Relaxed structures: Mo

In pure Mo, every Mo atom was replaced by Cr or W. Each began in the structure of Mo, and the atoms and the lattice relaxed within its symmetry.

Mo (Im-3m), relaxed in PBEsol (VASP):
{"group": "Im-3m", "cell": {"a": 3.131}, "sites": [["Mo", "2a", 0, 0, 0]]}

Mo (Im-3m), relaxed in RPBE (GPAW):
{"group": "Im-3m", "cell": {"a": 3.172}, "sites": [["Mo", "2a", 0, 0, 0]]}

Cr (Im-3m), relaxed in LAK (VASP):
{"group": "Im-3m", "cell": {"a": 2.863}, "sites": [["Cr", "2a", 0, 0, 0]]}

W (Im-3m), relaxed in RPBE (GPAW):
{"group": "Im-3m", "cell": {"a": 3.195}, "sites": [["W", "2a", 0, 0, 0]]}
